Relaxed structures: MgZn3SSe3

In MgZn3SSe3, one Mg atom in 4 was replaced by Cu, Sb or Au. All runs used one cell of 32 atoms, in which the atoms and the lattice relaxed.

MgZn3SSe3 (Cm), relaxed in r2SCAN:
{"group": "Cm", "cell": {"a": 14.788, "b": 4.011, "c": 6.943, "beta": 117.74}, "sites": [["Mg", "2a", 0.0067, 0.5, 0.1856], ["S", "2a", 0.0672, 0, 0.4101], ["Se", "2a", 0.0606, 0.5, 0.8848], ["Se", "2a", 0.3104, 0.5, 0.4747], ["Se", "2a", 0.3109, 0, 0.9779], ["Zn", "2a", 0.0001, 0, 0.6569], ["Zn", "2a", 0.2471, 0.5, 0.0772], ["Zn", "2a", 0.2471, 0, 0.5827]]}

MgZn3SSe3 (Cm), relaxed in PBEsol:
{"group": "Cm", "cell": {"a": 14.702, "b": 3.992, "c": 6.912, "beta": 117.7}, "sites": [["Mg", "2a", 0.0071, 0.5, 0.1866], ["S", "2a", 0.0679, 0, 0.4123], ["Se", "2a", 0.0603, 0.5, 0.8835], ["Se", "2a", 0.3102, 0.5, 0.474], ["Se", "2a", 0.3105, 0, 0.9775], ["Zn", "2a", 0.2468, 0.5, 0.0767], ["Zn", "2a", 0.2474, 0, 0.5831], ["Zn", "2a", 0.4999, 0.5, 0.6564]]}

MgZn3SSe3 (Cm), relaxed in r2SCAN+rVV10:
{"group": "Cm", "cell": {"a": 14.73, "b": 3.994, "c": 6.914, "beta": 117.71}, "sites": [["Mg", "2a", 0.0067, 0.5, 0.1857], ["S", "2a", 0.0673, 0, 0.4105], ["Se", "2a", 0.0606, 0.5, 0.8847], ["Se", "2a", 0.3104, 0.5, 0.4746], ["Se", "2a", 0.311, 0, 0.9781], ["Zn", "2a", 0.2469, 0.5, 0.077], ["Zn", "2a", 0.2472, 0, 0.5829], ["Zn", "2a", 0.4999, 0.5, 0.6566]]}

Cu substituting for Mg in MgZn3SSe3 (Cm), 1 in 4, spin-polarized, relaxed in r2SCAN:
32
Lattice="3.2349 -3.9846 -6.0758 3.2349 3.9846 -6.0758 11.595 -3.9846 6.0456" pbc="T T T"
Zn 8.322 0.026 -8.65
Zn 11.745 -1.992 -8.183
Se 6.51 -0.003 -6.985
Zn 6.694 1.992 -5.559
Zn 14.161 -3.968 -5.535
Zn 6.686 -1.992 -5.532
Mg 10.005 -3.987 -5.04
Mg 10.005 0.002 -5.04
S 16.225 -3.899 -4.456
S 8.758 -1.992 -4.418
Se 4.793 -1.992 -3.989
Se 12.315 -3.997 -3.923
Se 4.88 1.992 -3.927
Zn 5.087 -0.026 -2.575
Zn 12.543 -5.977 -2.499
Zn 12.513 -1.992 -2.549
Zn 15.934 -3.983 -2.135
Zn 8.54 -1.992 -2.09
Se 7.261 -3.977 -1.465
Se 14.687 -1.992 -1.464
Se 7.261 -0.008 -1.465
Se 14.69 -5.977 -1.352
Se 10.675 -5.977 -0.908
Se 10.704 -1.992 -0.886
Se 3.276 0.003 -0.909
Zn 10.926 -4.002 0.541
Cu 14.179 -5.977 1.04
Mg 14.155 -1.992 1.032
S 12.991 -4.07 1.62
S 5.519 -1.992 1.648
Se 9.08 -3.972 2.153
Zn 12.699 -3.986 3.941

Cu substituting for Mg in MgZn3SSe3 (Cm), 1 in 4, spin-polarized, relaxed in PBEsol:
32
Lattice="3.2179 -3.9647 -6.037 3.2179 3.9647 -6.037 11.5305 -3.9647 6.0052" pbc="T T T"
Zn 8.28 0.029 -8.597
Zn 11.684 -1.982 -8.132
Se 6.474 -0.005 -6.943
Zn 14.09 -3.944 -5.503
Zn 6.64 -1.982 -5.493
Zn 6.648 1.982 -5.528
Mg 9.945 -3.966 -5.004
Mg 9.945 0.001 -5.004
S 16.14 -3.856 -4.433
S 8.694 -1.982 -4.384
Se 4.748 -1.982 -3.966
Se 12.257 -3.978 -3.898
Se 4.851 1.982 -3.899
Zn 5.062 -0.029 -2.56
Zn 12.487 -5.947 -2.482
Zn 12.453 -1.982 -2.534
Zn 15.847 -3.968 -2.129
Zn 8.5 -1.982 -2.071
Se 7.227 -3.956 -1.461
Se 14.616 -1.982 -1.458
Se 7.227 -0.008 -1.461
Se 14.616 -5.947 -1.335
Se 10.619 -5.947 -0.91
Se 10.654 -1.982 -0.88
Se 3.256 0.005 -0.906
Zn 10.873 -3.985 0.534
Cu 14.097 -5.947 1.032
Mg 14.058 -1.982 1.031
S 12.922 -4.073 1.604
S 5.472 -1.982 1.638
Se 9.039 -3.951 2.139
Zn 12.629 -3.961 3.908

Cu substituting for Mg in MgZn3SSe3 (Cm), 1 in 4, spin-polarized, relaxed in r2SCAN+rVV10:
32
Lattice="3.2211 -3.967 -6.0474 3.2211 3.967 -6.0474 11.5541 -3.967 6.0219" pbc="T T T"
Zn 8.29 0.027 -8.609
Zn 11.702 -1.983 -8.141
Se 6.483 -0.003 -6.953
Zn 14.107 -3.949 -5.506
Zn 6.658 -1.983 -5.504
Zn 6.665 1.983 -5.533
Mg 9.966 -3.969 -5.013
Mg 9.966 0.002 -5.013
S 16.164 -3.878 -4.432
S 8.721 -1.983 -4.395
Se 4.77 -1.983 -3.971
Se 12.268 -3.98 -3.902
Se 4.858 1.983 -3.909
Zn 5.069 -0.027 -2.561
Zn 12.5 -5.95 -2.482
Zn 12.469 -1.983 -2.533
Zn 15.876 -3.967 -2.121
Zn 8.511 -1.983 -2.075
Se 7.234 -3.959 -1.457
Se 14.634 -1.983 -1.452
Se 7.234 -0.008 -1.457
Se 14.637 -5.95 -1.339
Se 10.635 -5.95 -0.902
Se 10.666 -1.983 -0.879
Se 3.262 0.003 -0.906
Zn 10.886 -3.984 0.542
Cu 14.128 -5.95 1.041
Mg 14.1 -1.983 1.033
S 12.943 -4.056 1.615
S 5.496 -1.983 1.642
Se 9.047 -3.954 2.145
Zn 12.655 -3.967 3.927

Sb substituting for Mg in MgZn3SSe3 (Cm), 1 in 4, spin-polarized, relaxed in r2SCAN:
32
Lattice="3.3169 -4.0279 -6.1413 3.3169 4.0279 -6.1413 11.7417 -4.0279 6.0336" pbc="T T T"
Zn 8.578 -0.016 -8.768
Zn 12.019 -2.014 -8.331
Se 6.683 0.005 -7.164
Zn 6.982 -2.014 -5.781
Zn 14.244 -4.062 -5.73
Zn 6.857 2.014 -5.706
Mg 10.204 -4.05 -5.152
Mg 10.204 0.022 -5.152
S 8.994 -2.014 -4.562
S 16.253 -4.271 -4.512
Sb 2.523 -2.014 -4.299
Se 5.02 2.014 -4.051
Se 12.498 -4.056 -4.009
Se 5.282 -2.014 -4.016
Zn 12.71 -2.014 -2.664
Zn 12.79 -6.042 -2.572
Zn 5.262 0.016 -2.626
Zn 16.123 -4.129 -2.161
Zn 8.64 -2.014 -2.243
Se 14.931 -2.014 -1.618
Se 7.438 -4.04 -1.521
Se 7.438 0.012 -1.521
Se 14.885 -6.042 -1.347
Se 10.819 -2.014 -1.053
Se 10.869 -6.042 -0.971
Se 3.366 -0.005 -1.023
Zn 10.927 -3.994 0.411
Mg 14.435 -2.014 0.876
S 12.936 -3.785 1.629
S 5.599 -2.014 1.603
Se 9.181 -4 2.133
Zn 12.806 -3.927 3.981

Sb substituting for Mg in MgZn3SSe3 (Cm), 1 in 4, spin-polarized, relaxed in PBEsol (doubtful):
32
Lattice="3.3071 -4.008 -6.0944 3.3071 4.008 -6.0944 11.6713 -4.008 5.9683" pbc="T T T"
Zn 8.539 -0.005 -8.718
Zn 11.962 -2.004 -8.274
Se 6.661 0.011 -7.122
Zn 6.948 -2.004 -5.754
Zn 14.164 -4.048 -5.694
Zn 6.826 2.004 -5.67
Mg 10.153 -4.034 -5.118
Mg 10.153 0.026 -5.118
S 16.162 -4.267 -4.489
S 8.94 -2.004 -4.539
Sb 2.481 -2.004 -4.298
Se 12.443 -4.047 -3.971
Se 5.23 -2.004 -4.019
Se 5.011 2.004 -4.022
Zn 12.655 -2.004 -2.655
Zn 5.232 0.005 -2.624
Zn 12.735 -6.012 -2.529
Zn 16.058 -4.115 -2.165
Zn 8.597 -2.004 -2.239
Se 14.88 -2.004 -1.652
Se 7.401 -4.015 -1.527
Se 7.401 0.007 -1.527
Se 14.825 -6.012 -1.294
Se 10.765 -2.004 -1.062
Se 10.809 -6.012 -0.964
Se 3.354 -0.011 -1.027
Zn 10.856 -3.968 0.4
Mg 14.371 -2.004 0.834
S 12.855 -3.749 1.606
S 5.555 -2.004 1.587
Se 9.136 -3.969 2.124
Zn 12.751 -3.901 3.93

Sb substituting for Mg in MgZn3SSe3 (Cm), 1 in 4, spin-polarized, relaxed in r2SCAN+rVV10:
32
Lattice="3.3067 -4.0086 -6.1105 3.3067 4.0086 -6.1105 11.6979 -4.0086 5.9994" pbc="T T T"
Zn 8.552 -0.013 -8.733
Zn 11.98 -2.004 -8.291
Se 6.662 0.006 -7.139
Zn 6.966 -2.004 -5.764
Zn 14.192 -4.043 -5.703
Zn 6.832 2.004 -5.686
Mg 10.17 -4.034 -5.127
Mg 10.17 0.025 -5.127
S 16.191 -4.256 -4.49
S 8.964 -2.004 -4.544
Sb 2.508 -2.004 -4.251
Se 12.455 -4.04 -3.987
Se 5.265 -2.004 -4.014
Se 5.004 2.004 -4.038
Zn 12.666 -2.004 -2.653
Zn 12.751 -6.013 -2.551
Zn 5.246 0.013 -2.622
Zn 8.609 -2.004 -2.236
Zn 16.064 -4.117 -2.146
Se 14.881 -2.004 -1.62
Se 7.411 -4.02 -1.516
Se 7.411 0.011 -1.516
Se 14.827 -6.013 -1.31
Se 10.779 -2.004 -1.053
Se 10.831 -6.013 -0.968
Se 3.356 -0.006 -1.028
Zn 10.885 -3.974 0.407
Mg 14.385 -2.004 0.863
S 12.884 -3.761 1.62
S 5.573 -2.004 1.591
Se 9.148 -3.977 2.123
Zn 12.758 -3.9 3.964

Au substituting for Mg in MgZn3SSe3 (Cm), 1 in 4, spin-polarized, relaxed in r2SCAN:
32
Lattice="3.271 -3.9995 -6.0938 3.271 3.9995 -6.0938 11.6815 -3.9995 6.041" pbc="T T T"
Zn 8.434 0.001 -8.673
Zn 11.878 -2 -8.212
Zn 4.396 0.02 -8.186
Se 6.592 0.006 -7.031
Zn 14.217 -4.008 -5.571
Zn 6.807 -2 -5.601
Zn 6.77 2 -5.586
Mg 10.092 -4.008 -5.068
Mg 10.092 0.009 -5.068
S 16.262 -4.018 -4.461
S 8.861 -2 -4.459
Se 5.001 -2 -3.97
Se 4.939 2 -3.959
Se 12.394 -4.01 -3.936
Zn 12.609 -2 -2.563
Zn 5.163 -0.001 -2.58
Zn 12.626 -5.999 -2.522
Zn 8.594 -2 -2.133
Zn 1.125 -0.02 -2.092
Se 14.833 -5.999 -1.464
Se 7.344 -4.001 -1.475
Se 14.802 -2 -1.486
Se 7.344 0.001 -1.475
Se 10.772 -5.999 -0.907
Se 10.763 -2 -0.929
Se 3.321 -0.006 -0.937
Zn 10.946 -3.991 0.522
Mg 14.284 -2 1.018
Au 14.323 -5.999 1.064
S 12.991 -3.981 1.633
S 5.562 -2 1.645
Se 9.123 -3.989 2.158

Au substituting for Mg in MgZn3SSe3 (Cm), 1 in 4, spin-polarized, relaxed in PBEsol:
32
Lattice="3.2549 -3.9778 -6.0584 3.2549 3.9778 -6.0584 11.6211 -3.9778 6.0046" pbc="T T T"
Zn 8.396 0.003 -8.62
Zn 11.823 -1.989 -8.165
Zn 4.378 0.017 -8.143
Se 6.558 0.004 -6.991
Zn 6.761 -1.989 -5.563
Zn 6.728 1.989 -5.557
Zn 14.146 -3.984 -5.543
Mg 10.035 -3.986 -5.036
Mg 10.035 0.009 -5.036
S 16.18 -3.974 -4.442
S 8.799 -1.989 -4.428
Se 12.337 -3.988 -3.913
Se 4.956 -1.989 -3.946
Se 4.916 1.989 -3.931
Zn 5.141 -0.003 -2.562
Zn 12.575 -5.967 -2.511
Zn 12.553 -1.989 -2.548
Zn 8.556 -1.989 -2.117
Zn 1.123 -0.017 -2.085
Se 14.763 -5.967 -1.452
Se 7.313 -3.979 -1.47
Se 14.735 -1.989 -1.481
Se 7.313 0.001 -1.47
Se 10.722 -5.967 -0.909
Se 10.714 -1.989 -0.925
Se 3.303 -0.004 -0.933
Zn 10.891 -3.972 0.515
Mg 14.201 -1.989 1.017
Au 14.241 -5.967 1.053
S 12.925 -3.981 1.617
S 5.517 -1.989 1.637
Se 9.082 -3.968 2.145

Au substituting for Mg in MgZn3SSe3 (Cm), 1 in 4, spin-polarized, relaxed in r2SCAN+rVV10:
32
Lattice="3.2582 -3.9812 -6.0645 3.2582 3.9812 -6.0645 11.6421 -3.9812 6.0156" pbc="T T T"
Zn 8.405 0.001 -8.631
Zn 11.839 -1.991 -8.169
Zn 4.38 0.019 -8.146
Se 6.567 0.007 -7.001
Zn 6.782 -1.991 -5.578
Zn 6.743 1.991 -5.56
Zn 14.163 -3.989 -5.542
Mg 10.056 -3.991 -5.041
Mg 10.056 0.01 -5.041
S 16.201 -3.998 -4.438
S 8.827 -1.991 -4.438
Se 4.985 -1.991 -3.952
Se 12.348 -3.993 -3.914
Se 4.918 1.991 -3.942
Zn 5.147 -0.001 -2.567
Zn 12.588 -5.972 -2.504
Zn 12.566 -1.991 -2.547
Zn 8.566 -1.991 -2.121
Zn 1.121 -0.019 -2.082
Se 7.319 -3.983 -1.467
Se 14.749 -1.991 -1.474
Se 7.319 0.001 -1.467
Se 14.783 -5.972 -1.448
Se 10.736 -5.972 -0.9
Se 10.724 -1.991 -0.923
Se 3.309 -0.007 -0.936
Zn 10.905 -3.973 0.522
Mg 14.231 -1.991 1.019
Au 14.276 -5.972 1.073
S 12.943 -3.965 1.627
S 5.538 -1.991 1.637
Se 9.089 -3.969 2.151
